Relaxed structures from a DFT study of Ce on B's site in BN (P63/mmc)

They can include metastable forms and reference structures, such as a clean host or a free molecule. Learned potentials proposed many of the starting structures, and made any amorphous part.

A periodic cell (B47CeN48, charge +2, net moment 1 μB), relaxed in HSE06:
96
Lattice="3.7508 -6.4965 6.5286 -7.5016 0 6.5286 -5.001 -8.662 0" pbc="T T T"
N -3.648 -8.034 1.358
B -3.758 -4.993 1.357
B -1.258 -0.773 1.437
N -2.541 -5.8 1.505
B -2.501 -2.888 1.511
N 0.002 -1.463 1.469
N -2.511 -1.448 1.503
N -6.36 -7.993 1.576
B -1.268 -5.066 1.599
N -1.265 -3.624 1.58
B -0.007 -2.913 1.568
Ce -4.687 -7.066 2.86
B -3.753 -12.272 4.888
N -5.007 -11.547 4.926
N -2.505 -11.546 4.873
B -7.513 -10.11 4.933
B -2.495 -10.111 4.929
N -8.752 -9.385 4.879
N -1.254 -9.383 4.886
B -8.759 -7.945 4.908
B -1.244 -7.948 4.928
N -0.008 -7.219 4.878
B -0.001 -5.776 4.896
N -1.258 -5.055 4.939
N 1.246 -5.052 4.878
B -6.255 -3.601 4.937
B -3.758 -3.6 4.945
B -1.255 -3.609 4.925
N -5.003 -2.891 4.898
N -2.506 -2.89 4.908
B -5.006 -1.443 4.859
B -5.008 -10.117 5.028
N -6.254 -9.382 5.04
N -7.497 -7.221 5.023
N -2.517 -7.222 5.048
B -7.514 -5.772 5.015
B -2.494 -5.769 5.05
N -3.756 -9.379 5.058
N -6.25 -5.057 5.065
N -3.763 -5.064 5.054
B -6.283 -7.958 5.217
B -3.733 -7.964 5.287
N -5.008 -7.221 5.346
B -5.013 -5.746 5.289
N -1.283 -12.135 7.923
B -11.211 -9.456 7.926
B -9.946 -7.257 7.884
B -3.813 -13.685 7.994
N -3.766 -12.25 8.032
B -2.542 -11.474 7.959
N -9.978 -10.156 8.028
N -2.526 -10.053 8.046
N -0.004 -10.067 7.966
B -1.261 -9.355 8.04
N -8.715 -7.962 8
B -5.023 -11.534 8.131
B -8.739 -9.409 8.062
N -1.256 -7.92 8.117
B -7.491 -7.226 8.144
B -0.012 -7.21 8.074
N -0.028 -5.764 8.076
B -4.998 -2.922 8.138
N -6.26 -12.268 8.17
B -7.51 -11.555 8.184
N -7.5 -10.116 8.164
N -5.01 -10.097 8.178
B -6.259 -9.385 8.198
B -3.774 -9.355 8.16
N -6.252 -7.943 8.213
N -3.761 -7.922 8.211
B -5.012 -7.211 8.242
B -2.51 -7.206 8.192
N -7.524 -5.783 8.181
N -5.019 -5.774 8.233
N -2.515 -5.771 8.204
B -6.271 -5.06 8.213
B -3.764 -5.058 8.23
B -1.278 -5.042 8.159
N -6.263 -3.623 8.164
N -3.752 -3.625 8.194
B -7.506 -14.436 11.366
N -8.753 -13.714 11.356
N -6.248 -13.716 11.383
B -8.752 -12.274 11.373
B -6.252 -12.273 11.384
N -4.998 -11.552 11.428
N -7.5 -11.55 11.371
B -7.499 -10.108 11.376
B -5.002 -10.106 11.395
N -6.251 -9.385 11.372
N -3.749 -9.387 11.397
B -6.252 -7.942 11.378
B -3.752 -7.94 11.372
N -5.003 -7.219 11.381
N -2.501 -7.22 11.367
B -5 -5.774 11.374

A periodic cell (B47CeN48, charge -2, atomic moments summing to 2 μB), relaxed in r2SCAN+rVV10:
96
Lattice="3.7508 -6.4965 6.5286 -7.5016 0 6.5286 -5.001 -8.662 0" pbc="T T T"
B -3.753 -5.003 1.068
N -2.509 -5.776 1.308
N -3.657 -7.99 1.509
B -1.265 -5.062 1.519
N -3.757 -3.606 1.469
B -1.275 -0.718 1.54
B -3.727 -9.385 1.571
N -1.253 -3.619 1.581
B -2.51 -2.9 1.566
B -0.002 -2.883 1.637
N -2.524 -1.472 1.584
N -0.003 -1.448 1.612
Ce -5.045 -6.71 2.758
B -3.74 -12.271 4.904
N -5.008 -11.558 4.854
B -7.501 -10.11 4.909
B -5.006 -10.117 4.916
B -2.513 -10.123 4.917
N -8.754 -9.388 4.897
N -3.763 -9.391 4.929
N -1.252 -9.39 4.901
B -1.246 -7.95 4.92
B -8.763 -7.937 4.932
N 0.005 -7.224 4.872
B 0.015 -5.779 4.898
N -1.243 -5.058 4.916
N 1.255 -5.061 4.909
B -6.25 -3.617 4.948
B -1.247 -3.615 4.886
N -4.998 -2.895 4.932
N -2.502 -2.897 4.896
B -5.003 -1.446 4.893
N -2.519 -11.548 4.957
N -6.257 -9.402 4.963
B -6.248 -7.942 5.02
B -3.759 -7.942 5.038
N -7.517 -7.213 5.004
N -2.489 -7.217 5.014
B -7.514 -5.777 4.989
B -2.483 -5.781 5.022
B -3.748 -3.617 4.963
N -6.251 -5.059 5.066
N -3.743 -5.06 5.078
N -5.003 -7.232 5.319
B -4.998 -5.785 5.254
B -1.254 -12.264 5.452
N -1.245 -12.042 7.08
B -2.477 -11.516 7.702
B -3.787 -13.753 7.915
N -3.749 -12.284 7.862
B -9.981 -7.256 7.93
N -2.599 -14.487 7.96
N -2.513 -10.081 8.014
B -1.264 -9.379 8.049
N -8.711 -7.958 8.047
N -0.054 -5.789 8.047
B -4.985 -11.568 8.055
N -9.98 -10.14 8.128
N -4.996 -10.119 8.138
B -8.74 -9.401 8.127
B -3.749 -9.385 8.147
B -7.487 -7.233 8.146
B -0.011 -7.227 8.113
B -1.277 -5.066 8.146
N -6.247 -12.285 8.151
B -7.494 -11.565 8.207
N -7.491 -10.124 8.185
B -6.243 -9.401 8.19
N -6.242 -7.955 8.232
N -1.261 -7.945 8.171
B -2.508 -7.228 8.231
N -7.511 -5.785 8.168
N -2.524 -5.787 8.239
B -6.265 -5.057 8.242
N -6.254 -3.618 8.214
N -3.744 -3.626 8.232
B -4.992 -2.905 8.21
N -3.757 -7.943 8.261
B -5.003 -7.226 8.265
N -5.016 -5.782 8.29
B -3.764 -5.062 8.277
N -6.245 -9.386 11.331
N -6.256 -13.716 11.447
B -6.262 -12.266 11.425
N -4.995 -11.549 11.38
B -7.5 -10.123 11.398
B -4.999 -10.109 11.365
N -3.744 -9.393 11.394
B -6.243 -7.945 11.365
B -3.747 -7.945 11.397
N -4.995 -7.228 11.386
N -2.499 -7.227 11.406
B -7.521 -14.434 11.492
N -7.486 -11.545 11.481
B -4.979 -5.774 11.49
N -8.751 -13.732 11.578

A periodic cell (B47CeN48, charge -2, atomic moments summing to 2.1 μB), relaxed in r2SCAN+rVV10:
96
Lattice="3.7508 -6.4965 6.5286 -7.5016 0 6.5286 -5.001 -8.662 0" pbc="T T T"
B -3.753 -5.002 1.069
N -2.509 -5.777 1.306
N -3.662 -7.989 1.501
B -1.265 -5.064 1.52
N -3.757 -3.605 1.472
B -1.274 -0.719 1.535
B -3.729 -9.384 1.566
N -1.254 -3.619 1.581
B -2.511 -2.898 1.568
B -0.003 -2.884 1.637
N -2.524 -1.47 1.584
N -0.003 -1.449 1.61
Ce -5.051 -6.714 2.784
B -3.739 -12.271 4.899
N -5.006 -11.557 4.852
B -7.5 -10.109 4.911
B -5.006 -10.116 4.917
B -2.512 -10.124 4.913
N -8.754 -9.387 4.898
N -3.761 -9.391 4.928
N -1.251 -9.39 4.9
B -8.762 -7.937 4.932
B -1.246 -7.95 4.919
N 0.005 -7.224 4.872
B 0.014 -5.779 4.896
N -1.244 -5.058 4.916
N 1.255 -5.061 4.908
B -6.25 -3.618 4.948
B -1.247 -3.614 4.885
N -4.998 -2.895 4.932
N -2.502 -2.897 4.896
B -5.003 -1.446 4.892
N -2.516 -11.549 4.953
N -6.257 -9.399 4.966
B -6.245 -7.939 5.024
B -3.76 -7.941 5.035
N -7.516 -7.214 5.007
N -2.49 -7.217 5.015
B -7.515 -5.777 4.985
B -2.484 -5.781 5.019
B -3.748 -3.617 4.963
N -6.252 -5.06 5.068
N -3.745 -5.061 5.08
N -5.002 -7.233 5.335
B -4.999 -5.787 5.254
B -1.253 -12.263 5.451
N -1.245 -12.046 7.082
B -2.473 -11.517 7.705
B -3.784 -13.754 7.915
N -3.745 -12.285 7.857
B -9.984 -7.257 7.929
N -2.596 -14.488 7.953
N -2.512 -10.082 8.017
N -8.714 -7.959 8.047
N -0.052 -5.79 8.046
B -4.981 -11.57 8.054
N -9.981 -10.137 8.126
N -4.995 -10.121 8.139
B -8.739 -9.402 8.127
B -3.749 -9.385 8.15
B -1.263 -9.378 8.054
B -7.49 -7.232 8.146
B -0.014 -7.228 8.115
B -1.275 -5.066 8.146
N -6.245 -12.284 8.15
B -7.493 -11.566 8.207
N -7.489 -10.124 8.185
B -6.241 -9.402 8.19
N -6.245 -7.955 8.234
N -1.264 -7.944 8.175
B -2.511 -7.226 8.233
N -7.51 -5.784 8.169
N -2.522 -5.785 8.24
B -6.263 -5.058 8.244
N -6.254 -3.618 8.215
N -3.746 -3.623 8.233
B -4.994 -2.902 8.21
N -3.759 -7.944 8.264
B -5.005 -7.226 8.27
N -5.013 -5.782 8.294
B -3.763 -5.059 8.278
N -6.245 -9.387 11.329
N -6.255 -13.716 11.446
B -6.264 -12.267 11.42
N -4.997 -11.55 11.379
B -7.5 -10.124 11.392
B -4.999 -10.11 11.363
N -3.744 -9.394 11.393
B -6.243 -7.945 11.364
B -3.747 -7.946 11.397
N -4.995 -7.227 11.386
N -2.499 -7.227 11.406
B -7.521 -14.434 11.488
N -7.488 -11.546 11.473
B -4.978 -5.773 11.485
N -8.75 -13.731 11.577
